Relaxed structures: BaP2O4H4

A uniaxial stress strained BaP2O4H4 along [001]. Positive strain is tensile. The atoms and the rest of the lattice relaxed, so that the only stress is the imposed one.

BaP2O4H4 (Ccce), relaxed in r2SCAN+D3(BJ) (VASP):
{"group": "Ccce", "origin": 2, "cell": {"a": 6.257, "b": 14.888, "c": 6.116}, "sites": [["Ba", "4b", 0, 0.25, 0.75], ["H", "16i", 0.1201, 0.0413, 0.3803], ["O", "16i", 0.1497, 0.1528, 0.1042], ["P", "8f", 0, 0.1001, 0.25]]}

BaP2O4H4 (Ccce), relaxed in rev-vdW-DF2 (VASP):
{"group": "Ccce", "origin": 2, "cell": {"a": 6.254, "b": 15.187, "c": 6.146}, "sites": [["Ba", "4b", 0, 0.25, 0.75], ["H", "16i", 0.1227, 0.0442, 0.3807], ["O", "16i", 0.1504, 0.1545, 0.1027], ["P", "8f", 0, 0.1023, 0.25]]}

BaP2O4H4 (Ccce), relaxed in BLYP+D3(BJ) (SIESTA) (doubtful: it relaxed to a cell whose proportions differ from the given one's by over 8%):
{"group": "Ccce", "origin": 2, "cell": {"a": 6.386, "b": 13.575, "c": 6.229}, "sites": [["Ba", "4b", 0, 0.25, 0.75], ["H", "16i", 0.1186, 0.0236, 0.3819], ["O", "16i", 0.153, 0.1465, 0.1038], ["P", "8f", 0, 0.0886, 0.25]]}

BaP2O4H4 (Ccce), -1% uniaxial strain along [001], relaxed in r2SCAN+D3(BJ) (VASP):
{"group": "Ccce", "origin": 2, "cell": {"a": 6.267, "b": 14.95, "c": 6.056}, "sites": [["Ba", "4b", 0, 0.25, 0.75], ["H", "16i", 0.1193, 0.0413, 0.3821], ["O", "16i", 0.1502, 0.1525, 0.1039], ["P", "8f", 0, 0.0999, 0.25]]}

BaP2O4H4 (Ccce), -1% uniaxial strain along [001], relaxed in rev-vdW-DF2 (VASP):
{"group": "Ccce", "origin": 2, "cell": {"a": 6.267, "b": 15.242, "c": 6.085}, "sites": [["Ba", "4b", 0, 0.25, 0.75], ["H", "16i", 0.1217, 0.0441, 0.3827], ["O", "16i", 0.1508, 0.1542, 0.1025], ["P", "8f", 0, 0.1021, 0.25]]}

BaP2O4H4 (Ccce), -1% uniaxial strain along [001], relaxed in BLYP+D3(BJ) (SIESTA) (doubtful: it relaxed to a cell whose proportions differ from the given one's by over 8%):
{"group": "Ccce", "origin": 2, "cell": {"a": 6.388, "b": 13.69, "c": 6.165}, "sites": [["Ba", "4b", 0, 0.25, 0.75], ["H", "16i", 0.1185, 0.0243, 0.3832], ["O", "16i", 0.1532, 0.1464, 0.1031], ["P", "8f", 0, 0.0888, 0.25]]}

BaP2O4H4 (Ccce), -0.5% uniaxial strain along [001], relaxed in r2SCAN+D3(BJ) (VASP):
{"group": "Ccce", "origin": 2, "cell": {"a": 6.261, "b": 14.918, "c": 6.087}, "sites": [["Ba", "4b", 0, 0.25, 0.75], ["H", "16i", 0.1197, 0.0413, 0.3812], ["O", "16i", 0.1499, 0.1526, 0.1041], ["P", "8f", 0, 0.1, 0.25]]}

BaP2O4H4 (Ccce), -0.5% uniaxial strain along [001], relaxed in rev-vdW-DF2 (VASP):
{"group": "Ccce", "origin": 2, "cell": {"a": 6.261, "b": 15.212, "c": 6.115}, "sites": [["Ba", "4b", 0, 0.25, 0.75], ["H", "16i", 0.1222, 0.0441, 0.3817], ["O", "16i", 0.1506, 0.1544, 0.1026], ["P", "8f", 0, 0.1022, 0.25]]}

BaP2O4H4 (Ccce), -0.5% uniaxial strain along [001], relaxed in BLYP+D3(BJ) (SIESTA) (doubtful: it relaxed to a cell whose proportions differ from the given one's by over 8%):
{"group": "Ccce", "origin": 2, "cell": {"a": 6.386, "b": 13.629, "c": 6.196}, "sites": [["Ba", "4b", 0, 0.25, 0.75], ["H", "16i", 0.1187, 0.0239, 0.3824], ["O", "16i", 0.153, 0.1464, 0.1034], ["P", "8f", 0, 0.0886, 0.25]]}

BaP2O4H4 (Ccce), +0.5% uniaxial strain along [001], relaxed in r2SCAN+D3(BJ) (VASP):
{"group": "Ccce", "origin": 2, "cell": {"a": 6.251, "b": 14.859, "c": 6.148}, "sites": [["Ba", "4b", 0, 0.25, 0.75], ["H", "16i", 0.1206, 0.0413, 0.3793], ["O", "16i", 0.1494, 0.153, 0.1044], ["P", "8f", 0, 0.1003, 0.25]]}

BaP2O4H4 (Ccce), +0.5% uniaxial strain along [001], relaxed in rev-vdW-DF2 (VASP):
{"group": "Ccce", "origin": 2, "cell": {"a": 6.247, "b": 15.162, "c": 6.177}, "sites": [["Ba", "4b", 0, 0.25, 0.75], ["H", "16i", 0.1232, 0.0442, 0.3797], ["O", "16i", 0.1501, 0.1547, 0.1029], ["P", "8f", 0, 0.1024, 0.25]]}

BaP2O4H4 (Ccce), +0.5% uniaxial strain along [001], relaxed in BLYP+D3(BJ) (SIESTA) (doubtful: it relaxed to a cell whose proportions differ from the given one's by over 8%):
{"group": "Ccce", "origin": 2, "cell": {"a": 6.385, "b": 13.524, "c": 6.259}, "sites": [["Ba", "4b", 0, 0.25, 0.75], ["H", "16i", 0.1186, 0.0233, 0.3813], ["O", "16i", 0.1528, 0.1465, 0.1041], ["P", "8f", 0, 0.0885, 0.25]]}

BaP2O4H4 (Ccce), +1% uniaxial strain along [001], relaxed in r2SCAN+D3(BJ) (VASP):
{"group": "Ccce", "origin": 2, "cell": {"a": 6.247, "b": 14.821, "c": 6.178}, "sites": [["Ba", "4b", 0, 0.25, 0.75], ["H", "16i", 0.1209, 0.0412, 0.3785], ["O", "16i", 0.1492, 0.1531, 0.1046], ["P", "8f", 0, 0.1003, 0.25]]}

BaP2O4H4 (Ccce), +1% uniaxial strain along [001], relaxed in rev-vdW-DF2 (VASP):
{"group": "Ccce", "origin": 2, "cell": {"a": 6.24, "b": 15.142, "c": 6.208}, "sites": [["Ba", "4b", 0, 0.25, 0.75], ["H", "16i", 0.1237, 0.0443, 0.3788], ["O", "16i", 0.1499, 0.1548, 0.103], ["P", "8f", 0, 0.1026, 0.25]]}

BaP2O4H4 (Ccce), +1% uniaxial strain along [001], relaxed in BLYP+D3(BJ) (SIESTA) (doubtful: it relaxed to a cell whose proportions differ from the given one's by over 8%):
{"group": "Ccce", "origin": 2, "cell": {"a": 6.384, "b": 13.475, "c": 6.29}, "sites": [["Ba", "4b", 0, 0.25, 0.75], ["H", "16i", 0.1186, 0.023, 0.3807], ["O", "16i", 0.1528, 0.1466, 0.1045], ["P", "8f", 0, 0.0884, 0.25]]}

BaP2O4H4 (Ccce), +1% uniaxial strain along [001], other dimensions held, relaxed in r2SCAN+D3(BJ) (VASP):
{"group": "Ccce", "origin": 2, "cell": {"a": 6.255, "b": 14.885, "c": 6.178}, "sites": [["Ba", "4b", 0, 0.25, 0.75], ["H", "16i", 0.1208, 0.042, 0.3784], ["O", "16i", 0.149, 0.1535, 0.1046], ["P", "8f", 0, 0.1009, 0.25]]}

BaP2O4H4 (Ccce), +1% uniaxial strain along [001], other dimensions held, relaxed in rev-vdW-DF2 (VASP):
{"group": "Ccce", "origin": 2, "cell": {"a": 6.254, "b": 15.188, "c": 6.208}, "sites": [["Ba", "4b", 0, 0.25, 0.75], ["H", "16i", 0.1234, 0.045, 0.3788], ["O", "16i", 0.1496, 0.1552, 0.1031], ["P", "8f", 0, 0.1031, 0.25]]}

BaP2O4H4 (Ccce), +1% uniaxial strain along [001], other dimensions held, relaxed in BLYP+D3(BJ) (SIESTA) (doubtful: it relaxed to a cell whose proportions differ from the given one's by over 8%):
{"group": "Ccce", "origin": 2, "cell": {"a": 6.385, "b": 13.57, "c": 6.29}, "sites": [["Ba", "4b", 0, 0.25, 0.75], ["H", "16i", 0.1187, 0.024, 0.3808], ["O", "16i", 0.1526, 0.1469, 0.1044], ["P", "8f", 0, 0.0891, 0.25]]}
